Relaxed structures from a DFT study of interstitial Ti in Y2O3 (Ia-3)

They can include metastable forms and reference structures, such as a clean host or a free molecule. Learned potentials proposed many of the starting structures, and made any amorphous part.

A periodic cell (O48TiY32, charge -4, net moment 2 μB), relaxed in HSE06:
81
Lattice="0 0 -10.6087 0 10.6087 0 10.6087 0 0" pbc="T T T"
Y 8.009 2.391 -10.558
Y 5.291 5.341 -10.582
Y 10.503 5.249 -10.507
Y 5.384 10.514 -10.487
O 6.642 3.89 -9.645
O 3.796 1.36 -9.534
O 1.528 6.672 -9.54
O 9.225 9.16 -9.418
O 9.582 1.372 -9.276
O 1.405 9.634 -9.29
O 1.113 3.783 -9.219
O 6.427 6.699 -9.181
O 4.126 9.078 -9.214
O 6.672 1.178 -9.06
O 3.897 4.262 -9.123
O 9.226 6.486 -9.02
Y 5.24 2.66 -8.301
Y 0.244 8.055 -8.232
Y 7.687 5.078 -8.065
Y 8.226 0.031 -8.024
Ti 7.974 7.927 -7.964
Y 2.322 5.281 -7.934
Y 2.894 10.555 -7.91
Y 10.519 2.689 -7.68
Y 5.269 8.023 -7.675
O 1.356 1.138 -6.84
O 3.94 6.352 -6.798
O 4.226 1.497 -6.673
O 6.364 3.79 -6.679
O 9.237 4.258 -6.68
O 1.058 6.685 -6.672
O 9.414 8.986 -6.711
O 6.73 9.484 -6.68
O 6.903 6.694 -6.502
O 9.105 1.369 -6.371
O 1.487 3.919 -6.345
O 3.901 9.26 -6.305
Y 2.592 7.671 -5.36
Y 0.037 10.503 -5.442
Y 5.34 0.036 -5.302
Y 2.635 2.325 -5.312
Y 7.973 2.976 -5.279
Y 0.017 5.306 -5.273
Y 5.406 5.42 -5.26
Y 7.856 8.244 -5.084
O 3.832 3.946 -4.258
O 6.811 1.395 -4.239
O 9.216 6.696 -4.244
O 1.487 9.237 -4.208
O 1.046 1.484 -3.964
O 9.562 3.823 -3.916
O 4.169 6.821 -3.95
O 6.274 9.257 -3.871
O 9.226 9.613 -3.91
O 3.931 1.07 -3.818
O 6.688 4.194 -3.795
O 1.377 6.361 -3.796
Y 5.32 2.635 -2.964
Y 10.544 8.016 -2.935
Y 2.331 0.004 -2.657
Y 2.974 5.312 -2.67
Y 8.261 5.376 -2.687
Y 7.655 10.587 -2.58
Y 5.342 7.908 -2.378
Y -0.001 2.673 -2.326
O 9.227 1.159 -1.516
O 1.369 4.253 -1.465
O 3.934 9.56 -1.49
O 4.246 3.814 -1.378
O 6.681 6.328 -1.407
O 9.621 6.695 -1.361
O 1.123 9.106 -1.428
O 6.364 1.476 -1.334
O 1.48 1.373 -1.088
O 9.088 3.945 -1.112
O 3.812 6.673 -1.081
O 6.695 9.219 -1.115
Y 7.983 7.758 -0.127
Y 2.657 8.307 -0.062
Y 10.519 10.509 -0.11
Y 2.647 2.965 -0.01

A periodic cell (O48TiY32, charge -1, net moment 3 μB), relaxed in HSE06:
81
Lattice="0 0 -10.6087 0 10.6087 0 10.6087 0 0" pbc="T T T"
Y 5.317 0.018 -10.575
Y 7.956 2.292 -10.552
Y 0.024 5.304 -10.605
Y 2.684 8.293 -10.572
Y 2.659 2.99 -10.486
O 6.789 3.922 -9.563
O 1.511 6.661 -9.561
O 9.144 9.221 -9.581
O 3.818 1.387 -9.511
O 9.598 1.473 -9.23
O 1.03 3.823 -9.203
O 3.938 4.322 -9.203
O 6.363 6.783 -9.248
O 4.294 9.115 -9.212
O 6.7 1.052 -9.081
O 9.248 6.336 -9.13
O 1.4 9.548 -9.123
Y 0.031 7.935 -8.294
Y 5.25 2.699 -8.224
Y 7.622 5.301 -7.957
Y 2.367 5.258 -7.869
Y 3.035 10.573 -7.947
Y 8.311 10.592 -7.948
Y 10.6 2.663 -7.6
Y 5.331 7.948 -7.605
O 1.406 1.06 -6.83
O 9.231 4.272 -6.789
O 3.936 6.411 -6.796
O 6.702 9.54 -6.764
O 4.355 1.334 -6.677
O 6.437 3.784 -6.697
O 1.061 6.788 -6.666
O 9.591 9.129 -6.691
O 9.131 1.383 -6.358
O 6.802 6.654 -6.359
O 3.821 9.198 -6.398
O 1.391 3.928 -6.321
Y 2.762 2.387 -5.514
Y 5.23 5.205 -5.378
Y 0.027 0.034 -5.301
Y 7.969 2.986 -5.32
Y 0.013 5.312 -5.291
Y 7.974 8.292 -5.319
Y 2.727 7.659 -5.245
Y 5.24 10.504 -5.202
O 9.122 6.686 -4.251
O 1.382 9.2 -4.335
O 6.826 1.345 -4.228
O 3.77 3.873 -4.116
O 1.153 1.515 -3.9
O 9.537 3.806 -3.92
O 4.318 6.681 -3.937
O 6.458 9.075 -3.9
O 3.913 1.183 -3.773
O 6.699 4.251 -3.847
O 1.384 6.378 -3.783
O 9.248 9.593 -3.814
Y 5.444 2.645 -2.977
Y 10.59 7.96 -3.014
Ti 2.652 2.622 -2.658
Y 8.286 5.321 -2.666
Y 2.404 10.396 -2.743
Y 3.007 5.412 -2.644
Y 7.637 10.574 -2.632
Y 5.258 8.012 -2.36
Y 10.501 2.629 -2.314
O 9.233 1.01 -1.456
O 1.406 4.157 -1.51
O 6.686 6.348 -1.515
O 4.183 3.763 -1.412
O 9.569 6.781 -1.383
O 1.075 9.072 -1.39
O 3.942 9.584 -1.372
O 6.4 1.495 -1.347
O 1.54 1.392 -1.13
O 9.101 3.923 -1.037
O 3.838 6.707 -1.036
O 6.793 9.23 -1.029
Y 5.323 5.302 -0.026
Y 7.957 7.605 -0.012
Y 0.051 10.599 -0.016

A periodic cell (O48TiY32, charge +4), relaxed in DD-RSH-CAM:
81
Lattice="0 0 -10.6087 0 10.6087 0 10.6087 0 0" pbc="T T T"
O 3.856 1.388 -9.578
O 6.756 3.921 -9.585
O 1.469 6.729 -9.556
O 9.162 9.251 -9.434
O 6.717 1.108 -9.187
O 1.001 3.865 -9.239
O 9.176 6.272 -9.157
O 6.322 6.785 -9.217
O 4.26 9.126 -9.234
O 9.972 1.195 -9.051
O 3.885 4.257 -9.136
O 1.324 9.677 -8.986
Y 5.278 2.713 -8.327
Y 10.557 7.683 -8.331
Ti 0.2 0.002 -7.955
Y 3.246 0 -7.957
Y 2.321 5.306 -7.958
Y 7.537 5.305 -7.958
Y 8.022 10.608 -7.958
Y 10.556 2.929 -7.584
Y 5.277 7.896 -7.588
O 1.326 0.935 -6.927
O 9.971 9.414 -6.864
O 9.176 4.338 -6.757
O 3.886 6.352 -6.777
O 4.259 1.484 -6.681
O 6.323 3.823 -6.697
O 1 6.745 -6.676
O 6.717 9.499 -6.729
O 9.166 1.357 -6.484
O 1.47 3.881 -6.36
O 6.756 6.688 -6.33
O 3.856 9.221 -6.337
Y 2.705 2.348 -5.27
Y 7.912 3.014 -5.302
Y 5.274 5.308 -5.29
Y 2.628 7.625 -5.296
Y 10.597 5.308 -5.24
Y 7.835 8.229 -5.184
Y 5.28 10.607 -5.247
Y 10.52 0.087 -5.007
O 6.794 1.366 -4.277
O 3.799 3.918 -4.263
O 9.109 6.689 -4.248
O 1.434 9.273 -4.231
O 1.083 1.546 -3.932
O 9.534 3.804 -3.926
O 4.229 6.794 -3.919
O 6.327 9.1 -3.901
O 3.929 1.061 -3.816
O 6.673 4.254 -3.835
O 1.37 6.362 -3.812
O 9.168 9.534 -3.803
Y 5.29 2.688 -3.006
Y 10.606 7.906 -2.993
Y 2.355 0.001 -2.653
Y 7.54 0 -2.653
Y 2.991 5.304 -2.653
Y 8.264 5.305 -2.653
Y 10.607 2.704 -2.312
Y 5.291 7.921 -2.3
O 9.168 1.075 -1.504
O 1.37 4.249 -1.494
O 6.672 6.354 -1.472
O 3.928 9.548 -1.491
O 6.327 1.51 -1.405
O 4.23 3.816 -1.387
O 9.534 6.804 -1.38
O 1.084 9.063 -1.373
O 1.433 1.337 -1.074
O 9.109 3.92 -1.058
O 3.798 6.691 -1.045
O 6.793 9.243 -1.029
Y 10.52 10.522 -0.298
Y 5.279 0.003 -0.06
Y 7.836 2.379 -0.121
Y 10.596 5.301 -0.066
Y 2.629 2.984 -0.011
Y 5.274 5.302 -0.015
Y 7.911 7.595 -0.004
Y 2.707 8.261 -0.036

A periodic cell (O48TiY32, charge +3, net moment 1 μB), relaxed in DD-RSH-CAM:
81
Lattice="0 0 -10.6087 0 10.6087 0 10.6087 0 0" pbc="T T T"
O 3.832 1.392 -9.577
O 6.785 3.968 -9.598
O 1.528 6.665 -9.558
O 8.922 9.165 -9.398
O 9.549 1.493 -9.238
O 1.068 3.807 -9.22
O 3.946 4.284 -9.157
O 4.195 9.123 -9.247
O 1.369 9.594 -9.155
O 6.678 1.112 -9.131
O 6.606 7.135 -9.144
O 9.201 6.532 -8.924
Y 5.274 2.666 -8.321
Y 0.242 7.934 -8.294
Y 2.989 0.043 -7.982
Y 8.258 0.188 -7.979
Ti 7.966 7.95 -7.963
Y 7.674 5.104 -7.948
Y 2.335 5.249 -7.944
Y 0.049 2.627 -7.605
Y 5.082 7.967 -7.633
O 6.732 9.369 -7.002
O 1.377 1.008 -6.77
O 9.255 4.181 -6.795
O 3.954 6.307 -6.772
O 9.326 8.766 -6.783
O 4.255 1.485 -6.707
O 6.383 3.799 -6.689
O 1.128 6.778 -6.68
O 7.01 6.736 -6.529
O 3.796 9.235 -6.368
O 9.147 1.324 -6.328
O 1.491 3.9 -6.349
Y 5.272 0.015 -5.31
Y 2.662 2.297 -5.306
Y 7.981 2.971 -5.274
Y 0.015 5.291 -5.307
Y 5.314 5.258 -5.295
Y 2.668 7.588 -5.263
Y 0.035 0.015 -5.247
Y 7.936 8.245 -5.075
O 6.775 1.37 -4.294
O 3.855 3.918 -4.278
O 1.489 9.211 -4.254
O 9.128 6.656 -4.194
O 3.927 1.029 -3.853
O 1.041 1.45 -3.926
O 9.58 3.806 -3.919
O 4.299 6.765 -3.936
O 6.31 9.148 -3.942
O 6.709 4.239 -3.827
O 1.402 6.337 -3.83
O 9.235 9.538 -3.821
Y 5.307 2.642 -3.016
Y 0.05 7.932 -2.997
Y 7.602 0.045 -2.669
Y 3.011 5.294 -2.667
Y 2.313 10.607 -2.651
Y 8.33 5.247 -2.649
Y 0.017 2.651 -2.302
Y 5.273 7.97 -2.321
O 9.223 1.053 -1.491
O 1.396 4.263 -1.465
O 6.697 6.363 -1.497
O 3.921 9.564 -1.487
O 6.352 1.486 -1.399
O 4.282 3.842 -1.392
O 9.623 6.753 -1.376
O 1.024 9.136 -1.382
O 3.834 6.69 -1.063
O 6.804 9.245 -1.124
O 1.468 1.375 -1.04
O 9.158 3.922 -1.024
Y 7.996 7.656 -0.243
Y 5.288 5.277 -0.072
Y 2.655 8.313 -0.054
Y 0.009 0.034 -0.023
Y 5.309 0.001 -0.01
Y 7.951 2.322 -0.045
Y 2.661 2.994 -0.012
Y 0.052 5.278 -0.008

A periodic cell (O48TiY32, charge +2, net moment 2 μB), relaxed in DD-RSH-CAM:
81
Lattice="0 0 -10.6087 0 10.6087 0 10.6087 0 0" pbc="T T T"
Y 0.035 5.287 -10.606
O 3.829 1.385 -9.576
O 6.772 3.925 -9.604
O 1.516 6.679 -9.561
O 8.99 9.189 -9.434
O 9.564 1.5 -9.235
O 1.066 3.817 -9.221
O 6.495 6.925 -9.203
O 4.226 9.116 -9.243
O 1.383 9.591 -9.157
O 6.687 1.082 -9.129
O 3.937 4.274 -9.144
O 9.205 6.48 -8.987
Y 5.28 2.648 -8.325
Y 0.184 7.962 -8.297
Y 3 0.022 -7.975
Y 8.3 0.167 -7.951
Y 7.632 5.125 -7.975
Y 2.323 5.27 -7.951
Ti 7.966 7.95 -7.963
Y 0.043 2.644 -7.601
Y 5.139 7.938 -7.63
O 6.727 9.421 -6.939
O 1.386 1.018 -6.783
O 9.245 4.21 -6.797
O 3.94 6.31 -6.769
O 4.258 1.476 -6.706
O 6.368 3.792 -6.692
O 1.097 6.784 -6.684
O 9.437 8.975 -6.724
O 6.941 6.712 -6.493
O 1.494 3.907 -6.351
O 3.808 9.222 -6.365
O 9.16 1.368 -6.323
Y 5.29 0.005 -5.321
Y 2.66 2.289 -5.304
Y 7.978 2.985 -5.283
Y 0.013 5.295 -5.308
Y 5.324 5.274 -5.3
Y 2.663 7.589 -5.277
Y 0.021 10.593 -5.287
Y 7.954 8.284 -5.137
O 6.785 1.37 -4.287
O 3.853 3.916 -4.278
O 1.491 9.208 -4.255
O 9.132 6.671 -4.223
O 3.932 1.027 -3.85
O 1.043 1.454 -3.929
O 9.579 3.814 -3.92
O 4.29 6.77 -3.935
O 6.326 9.145 -3.938
O 6.708 4.243 -3.83
O 1.401 6.337 -3.827
O 9.238 9.548 -3.805
Y 5.308 2.644 -3.016
Y 0.038 7.939 -2.997
Y 2.305 0.001 -2.657
Y 7.605 0.027 -2.661
Y 3.018 5.292 -2.661
Y 8.327 5.265 -2.657
Y 0.016 2.648 -2.303
Y 5.285 7.963 -2.321
O 9.224 1.05 -1.488
O 1.392 4.265 -1.468
O 6.694 6.353 -1.513
O 3.922 9.564 -1.491
O 6.353 1.478 -1.399
O 4.28 3.838 -1.389
O 9.606 6.756 -1.38
O 1.033 9.131 -1.383
O 3.833 6.693 -1.063
O 6.8 9.23 -1.095
O 1.47 1.376 -1.04
O 9.147 3.922 -1.03
Y 7.978 7.617 -0.181
Y -0.001 0.018 -0.018
Y 7.954 2.308 -0.035
Y 2.664 3.003 -0.014
Y 5.302 5.308 -0.031
Y 2.66 8.312 -0.041
Y 5.311 10.606 -0.009

A periodic cell (O48TiY32, charge +1, net moment 3 μB), relaxed in DD-RSH-CAM:
81
Lattice="0 0 -10.6087 0 10.6087 0 10.6087 0 0" pbc="T T T"
Y 0.015 5.302 -10.607
O 3.83 1.383 -9.574
O 6.781 3.905 -9.592
O 1.515 6.677 -9.564
O 9.1 9.193 -9.478
O 9.567 1.499 -9.237
O 1.058 3.819 -9.227
O 6.452 6.817 -9.206
O 4.235 9.118 -9.242
O 6.688 1.073 -9.131
O 3.934 4.264 -9.138
O 9.208 6.436 -9.097
O 1.403 9.58 -9.149
Y 5.29 2.646 -8.323
Y 0.141 7.953 -8.304
Y 3.004 0.017 -7.971
Y 8.307 0.124 -7.96
Y 7.625 5.168 -7.966
Y 2.319 5.275 -7.956
Ti 7.966 7.95 -7.963
Y 0.033 2.646 -7.604
Y 5.183 7.948 -7.623
O 1.389 1.028 -6.788
O 9.244 4.219 -6.795
O 3.921 6.321 -6.778
O 6.724 9.465 -6.83
O 4.265 1.474 -6.7
O 6.365 3.793 -6.69
O 1.089 6.783 -6.684
O 9.48 9.084 -6.721
O 1.493 3.909 -6.353
O 6.832 6.708 -6.449
O 3.809 9.224 -6.362
O 9.151 1.387 -6.334
Y 2.663 2.289 -5.306
Y 7.974 2.989 -5.288
Y 0.004 5.304 -5.317
Y 5.322 5.294 -5.314
Y 2.662 7.592 -5.286
Y 0.006 10.595 -5.307
Y 5.309 10.6 -5.32
Y 7.963 8.291 -5.18
O 6.79 1.373 -4.278
O 3.843 3.916 -4.273
O 1.488 9.214 -4.263
O 9.134 6.672 -4.232
O 1.048 1.464 -3.928
O 9.577 3.816 -3.922
O 4.28 6.775 -3.932
O 6.337 9.136 -3.918
O 3.932 1.032 -3.841
O 6.703 4.25 -3.832
O 1.399 6.34 -3.829
O 9.24 9.551 -3.806
Y 5.309 2.647 -3.016
Y 0.033 7.942 -3.001
Y 2.305 -0.001 -2.66
Y 7.608 0.018 -2.659
Y 3.018 5.293 -2.658
Y 8.324 5.274 -2.659
Y 0.014 2.645 -2.303
Y 5.29 7.959 -2.317
O 9.229 1.042 -1.486
O 1.392 4.26 -1.477
O 6.692 6.35 -1.511
O 3.925 9.561 -1.489
O 6.355 1.476 -1.396
O 4.275 3.828 -1.39
O 9.595 6.765 -1.4
O 1.043 9.126 -1.386
O 3.835 6.687 -1.055
O 6.798 9.229 -1.086
O 1.48 1.377 -1.045
O 9.142 3.919 -1.04
Y 7.969 7.61 -0.138
Y 7.958 2.304 -0.03
Y 2.661 3.003 -0.012
Y 5.317 5.306 -0.011
Y 2.661 8.309 -0.031
Y 0.001 10.607 -0.004
Y 5.32 10.598 0

A periodic cell (O48TiY32, net moment 2 μB), relaxed in DD-RSH-CAM:
81
Lattice="0 0 -10.6087 0 10.6087 0 10.6087 0 0" pbc="T T T"
Y 2.671 3.001 -10.597
Y -0.001 5.289 -10.591
Y 5.306 5.299 -10.6
Y 10.575 10.605 -10.579
O 3.833 1.38 -9.564
O 6.776 3.9 -9.586
O 1.501 6.678 -9.555
O 9.076 9.19 -9.48
O 6.684 1.021 -9.241
O 9.553 1.505 -9.204
O 1.062 3.82 -9.216
O 6.446 6.829 -9.204
O 4.22 9.116 -9.249
O 3.934 4.27 -9.118
O 9.201 6.443 -9.115
O 1.388 9.579 -9.138
Y 5.362 2.584 -8.264
Y 0.117 7.961 -8.289
Y 2.992 0.026 -7.966
Y 7.616 5.186 -7.962
Ti 7.963 7.968 -7.961
Y 8.227 0.222 -7.861
Y 2.316 5.276 -7.943
Y 0.029 2.65 -7.584
Y 5.163 7.952 -7.618
O 1.391 1.024 -6.778
O 9.223 4.225 -6.792
O 3.897 6.343 -6.762
O 6.713 9.42 -6.848
O 4.188 1.5 -6.695
O 6.295 3.913 -6.691
O 1.073 6.794 -6.67
O 9.463 9.121 -6.711
O 6.809 6.73 -6.437
O 3.805 9.242 -6.367
O 9.255 1.408 -6.265
O 1.479 3.92 -6.341
Y 5.372 0.068 -5.387
Y 7.899 2.944 -5.361
Y 2.652 2.299 -5.288
Y 5.313 5.319 -5.302
Y 10.584 5.295 -5.309
Y 2.651 7.609 -5.276
Y 0.015 10.594 -5.296
Y 7.958 8.287 -5.181
O 3.825 3.936 -4.257
O 6.792 1.388 -4.203
O 9.12 6.669 -4.221
O 1.493 9.213 -4.236
O 1.051 1.461 -3.908
O 9.567 3.806 -3.92
O 4.254 6.795 -3.916
O 6.34 9.15 -3.93
O 3.934 1.05 -3.839
O 6.684 4.253 -3.838
O 1.384 6.341 -3.817
O 9.239 9.544 -3.792
Y 5.3 2.653 -3.004
Y 0.022 7.941 -2.99
Y 7.601 0.021 -2.652
Y 8.313 5.251 -2.671
Y 2.305 0.01 -2.65
Y 3.003 5.294 -2.647
Y 0.006 2.644 -2.299
Y 5.283 7.968 -2.322
O 9.224 1.041 -1.471
O 1.384 4.261 -1.464
O 6.681 6.344 -1.516
O 3.906 9.55 -1.498
O 6.339 1.482 -1.401
O 4.267 3.835 -1.373
O 9.591 6.753 -1.398
O 1.026 9.126 -1.371
O 6.782 9.223 -1.095
O 1.474 1.375 -1.022
O 9.136 3.916 -1.04
O 3.824 6.688 -1.045
Y 7.965 7.611 -0.143
Y 7.946 2.294 -0.022
Y 2.648 8.309 -0.024
Y 5.304 10.604 -0.017

A periodic cell (O48TiY32, charge -2, net moment 2 μB), relaxed in DD-RSH-CAM:
81
Lattice="0 0 -10.6087 0 10.6087 0 10.6087 0 0" pbc="T T T"
Y 5.314 5.248 -10.601
Y -0.001 5.322 -10.594
Y 2.685 8.28 -10.603
Y 0.157 0.104 -10.484
Y 2.562 2.872 -10.46
Y 7.93 7.67 -10.527
Y 5.442 10.509 -10.505
O 4.025 1.357 -9.647
O 1.506 6.676 -9.568
O 9.296 9.213 -9.602
O 6.849 3.875 -9.456
O 9.418 1.505 -9.185
O 0.996 3.967 -9.2
O 6.303 6.695 -9.212
O 4.216 9.113 -9.217
O 3.905 4.249 -9.127
O 9.224 6.396 -9.102
O 1.437 9.443 -9.102
O 6.768 1.176 -9.047
Y 5.209 2.641 -8.293
Y 0.056 7.94 -8.307
Y 2.924 0.112 -8.071
Y 2.317 5.302 -7.956
Y 8.252 10.383 -8.032
Ti 8.016 2.641 -7.922
Y 7.624 5.418 -7.929
Y 0.298 2.474 -7.733
Y 5.344 8.034 -7.635
O 9.182 4.205 -6.769
O 3.95 6.318 -6.773
O 4.254 1.48 -6.675
O 6.458 3.786 -6.69
O 1.075 6.75 -6.674
O 9.557 9.062 -6.676
O 6.708 9.561 -6.666
O 1.444 0.898 -6.599
O 9.135 1.388 -6.424
O 1.527 3.87 -6.345
O 6.787 6.702 -6.306
O 3.869 9.19 -6.295
Y 2.667 2.252 -5.27
Y 0.014 5.251 -5.332
Y 5.315 5.281 -5.303
Y 2.69 7.586 -5.304
Y 7.963 8.289 -5.26
Y 5.308 10.593 -5.304
Y 10.591 10.592 -5.29
Y 7.999 2.979 -5.171
O 9.156 6.665 -4.254
O 6.822 1.363 -4.203
O 3.85 3.889 -4.241
O 1.486 9.187 -4.246
O 1.036 1.461 -3.909
O 9.607 3.826 -3.889
O 4.289 6.743 -3.908
O 6.363 9.105 -3.897
O 3.94 1.029 -3.802
O 6.708 4.246 -3.78
O 1.406 6.305 -3.81
O 9.242 9.523 -3.794
Y 5.306 2.614 -2.96
Y 0.037 7.94 -2.974
Y 3.026 5.249 -2.611
Y 8.332 5.341 -2.624
Y 2.339 10.567 -2.642
Y 7.646 10.573 -2.635
Y 0.06 2.648 -2.301
Y 5.331 7.929 -2.293
O 9.281 1.075 -1.49
O 6.708 6.333 -1.45
O 3.983 9.516 -1.47
O 6.397 1.429 -1.379
O 4.319 3.795 -1.385
O 1.393 4.247 -1.445
O 9.568 6.809 -1.374
O 1.115 9.121 -1.372
O 1.553 1.379 -1.161
O 9.13 3.941 -1.072
O 6.849 9.187 -1.118
O 3.85 6.641 -1.036
Y 7.985 2.306 -0.114

A periodic cell (O48TiY32, charge -3, net moment 3 μB), relaxed in DD-RSH-CAM:
81
Lattice="0 0 -10.6087 0 10.6087 0 10.6087 0 0" pbc="T T T"
Y 0.047 0.012 -10.601
Y 7.964 2.29 -10.545
Y 2.678 2.97 -10.512
O 3.814 1.386 -9.494
O 6.8 3.914 -9.531
O 1.524 6.665 -9.479
O 9.145 9.217 -9.549
O 9.582 1.48 -9.207
O 1.063 3.826 -9.232
O 3.953 4.301 -9.201
O 6.388 6.769 -9.229
O 4.293 9.114 -9.226
O 6.692 1.044 -9.099
O 9.265 6.344 -9.142
O 1.397 9.527 -9.132
Y 0.029 7.936 -8.282
Y 5.265 2.694 -8.209
Y 3.022 10.546 -7.963
Y 2.369 5.261 -7.881
Y 7.64 5.283 -7.94
Y 8.305 10.587 -7.944
Y 10.6 2.664 -7.618
Y 5.326 7.938 -7.616
O 1.395 1.069 -6.822
O 9.236 4.252 -6.786
O 3.943 6.398 -6.774
O 6.695 9.514 -6.77
O 4.332 1.314 -6.707
O 6.45 3.769 -6.67
O 1.067 6.796 -6.684
O 9.567 9.142 -6.67
O 9.118 1.386 -6.422
O 1.394 3.923 -6.351
O 6.795 6.638 -6.351
O 3.819 9.18 -6.424
Y 2.763 2.37 -5.533
Y 5.225 5.183 -5.348
Y 0.015 5.325 -5.315
Y 7.988 8.28 -5.295
Y 10.556 0.095 -5.198
Y 8.024 2.931 -5.236
Y 2.72 7.657 -5.244
Y 5.231 10.501 -5.218
O 6.701 1.341 -4.279
O 9.143 6.685 -4.254
O 1.379 9.225 -4.317
O 3.71 3.872 -4.093
O 1.22 1.565 -3.896
O 9.576 3.918 -3.921
O 1.411 6.354 -3.911
O 4.319 6.679 -3.911
O 6.464 9.099 -3.91
O 3.894 1.181 -3.843
O 6.697 4.225 -3.821
O 9.246 9.489 -3.789
Y 5.405 2.627 -2.969
Y 0.064 7.9 -2.964
Y 7.698 0.037 -2.704
Y 8.3 5.325 -2.667
Y 2.418 10.42 -2.73
Ti 2.659 2.616 -2.641
Y 2.953 5.511 -2.552
Y 10.398 2.542 -2.369
Y 5.294 8.023 -2.343
O 1.418 4.08 -1.591
O 6.711 6.352 -1.498
O 6.415 1.515 -1.362
O 4.179 3.854 -1.409
O 9.507 6.789 -1.386
O 1.035 9.194 -1.393
O 3.931 9.561 -1.38
O 9.196 0.973 -1.337
O 1.462 1.415 -1.119
O 9.109 3.909 -1.065
O 3.969 6.737 -0.981
O 6.792 9.247 -1.038
Y 0.116 5.356 -0.096
Y 5.298 0.022 0.001
Y 5.349 5.299 -0.023
Y 7.962 7.615 -0.009
Y 2.616 8.236 -0.041

A periodic cell (O48TiY32, charge -4, net moment 4 μB), relaxed in DD-RSH-CAM:
81
Lattice="0 0 -10.6087 0 10.6087 0 10.6087 0 0" pbc="T T T"
Y 8.007 2.386 -10.565
Y 5.297 5.335 -10.585
Y 10.501 5.259 -10.511
Y 5.391 10.511 -10.489
O 6.639 3.885 -9.642
O 3.807 1.364 -9.538
O 1.519 6.678 -9.532
O 9.233 9.156 -9.417
O 9.574 1.367 -9.271
O 1.407 9.631 -9.291
O 1.108 3.79 -9.217
O 6.419 6.684 -9.169
O 4.12 9.082 -9.21
O 6.678 1.187 -9.064
O 3.894 4.26 -9.131
O 9.209 6.479 -9.028
Y 5.235 2.658 -8.305
Y 0.238 8.053 -8.236
Y 7.674 5.078 -8.065
Y 8.227 0.029 -8.027
Ti 7.976 7.925 -7.962
Y 2.318 5.277 -7.937
Y 2.904 10.561 -7.913
Y 10.524 2.684 -7.671
Y 5.27 8.024 -7.675
O 1.36 1.128 -6.827
O 3.931 6.358 -6.796
O 4.228 1.491 -6.674
O 6.371 3.793 -6.686
O 9.232 4.253 -6.68
O 1.058 6.68 -6.673
O 9.421 8.997 -6.718
O 6.735 9.483 -6.669
O 6.895 6.706 -6.498
O 9.108 1.375 -6.375
O 1.482 3.915 -6.348
O 3.909 9.255 -6.309
Y 2.597 7.661 -5.354
Y 0.025 10.516 -5.428
Y 5.336 0.031 -5.297
Y 2.638 2.323 -5.317
Y 7.972 2.982 -5.276
Y 0.013 5.305 -5.274
Y 5.399 5.414 -5.271
Y 7.859 8.25 -5.084
O 3.837 3.943 -4.254
O 6.801 1.401 -4.243
O 9.222 6.699 -4.238
O 1.48 9.238 -4.212
O 1.055 1.482 -3.96
O 9.561 3.826 -3.914
O 4.177 6.807 -3.948
O 6.281 9.261 -3.867
O 9.223 9.604 -3.913
O 3.929 1.075 -3.82
O 6.688 4.198 -3.806
O 1.384 6.354 -3.805
Y 5.325 2.639 -2.97
Y 10.555 8.012 -2.939
Y 2.328 0.003 -2.658
Y 2.98 5.315 -2.668
Y 8.266 5.37 -2.684
Y 7.651 10.596 -2.581
Y 5.338 7.91 -2.374
Y 10.606 2.673 -2.322
O 9.23 1.16 -1.512
O 1.371 4.249 -1.459
O 3.928 9.558 -1.481
O 4.241 3.815 -1.383
O 6.686 6.334 -1.399
O 9.613 6.694 -1.369
O 1.124 9.115 -1.429
O 6.367 1.469 -1.342
O 1.479 1.377 -1.092
O 9.101 3.942 -1.109
O 3.819 6.675 -1.081
O 6.693 9.215 -1.128
Y 7.977 7.757 -0.123
Y 2.657 8.309 -0.063
Y 10.524 10.516 -0.101
Y 2.646 2.972 -0.005

A periodic cell (O48TiY32, charge -2, net moment 4 μB), relaxed in DD-RSH-CAM:
81
Lattice="0 0 -10.6087 0 10.6087 0 10.6087 0 0" pbc="T T T"
Y 5.314 5.247 -10.601
Y 0 5.323 -10.594
Y 2.685 8.28 -10.603
Y 0.158 0.104 -10.483
Y 2.561 2.872 -10.459
Y 7.93 7.67 -10.526
Y 5.438 10.51 -10.51
O 4.025 1.356 -9.647
O 1.506 6.677 -9.569
O 9.299 9.215 -9.607
O 6.851 3.873 -9.456
O 9.419 1.508 -9.186
O 0.996 3.967 -9.2
O 6.301 6.693 -9.212
O 4.218 9.113 -9.218
O 6.769 1.171 -9.05
O 3.906 4.247 -9.125
O 9.223 6.396 -9.102
O 1.438 9.443 -9.102
Y 5.211 2.639 -8.293
Y 0.055 7.941 -8.307
Y 2.924 0.112 -8.071
Y 2.317 5.301 -7.955
Y 8.246 10.382 -8.034
Ti 8.017 2.639 -7.921
Y 7.624 5.418 -7.928
Y 0.298 2.472 -7.733
Y 5.345 8.034 -7.634
O 9.183 4.204 -6.77
O 3.95 6.318 -6.773
O 4.254 1.48 -6.675
O 6.458 3.787 -6.689
O 1.074 6.75 -6.674
O 9.557 9.063 -6.677
O 6.707 9.564 -6.665
O 1.445 0.898 -6.599
O 9.139 1.39 -6.421
O 1.528 3.87 -6.346
O 6.788 6.702 -6.306
O 3.868 9.191 -6.296
Y 2.667 2.253 -5.27
Y 0.013 5.251 -5.332
Y 5.316 5.282 -5.302
Y 2.69 7.587 -5.304
Y 7.963 8.29 -5.261
Y 5.307 10.593 -5.303
Y 10.59 10.592 -5.291
Y 7.999 2.979 -5.17
O 9.157 6.665 -4.254
O 6.821 1.363 -4.202
O 3.85 3.89 -4.241
O 1.486 9.187 -4.246
O 1.035 1.46 -3.908
O 9.607 3.827 -3.889
O 4.289 6.744 -3.908
O 6.363 9.105 -3.896
O 3.94 1.03 -3.801
O 6.708 4.246 -3.779
O 1.406 6.305 -3.81
O 9.242 9.523 -3.793
Y 5.305 2.615 -2.959
Y 0.038 7.94 -2.974
Y 3.026 5.249 -2.611
Y 8.333 5.341 -2.624
Y 2.338 10.567 -2.643
Y 7.646 10.573 -2.635
Y 0.059 2.648 -2.301
Y 5.332 7.928 -2.293
O 9.281 1.074 -1.49
O 3.984 9.517 -1.47
O 6.396 1.429 -1.379
O 4.317 3.794 -1.384
O 1.393 4.247 -1.445
O 6.708 6.332 -1.45
O 9.568 6.809 -1.374
O 1.116 9.121 -1.372
O 1.553 1.379 -1.162
O 9.13 3.941 -1.072
O 6.848 9.186 -1.117
O 3.851 6.641 -1.036
Y 7.985 2.305 -0.115
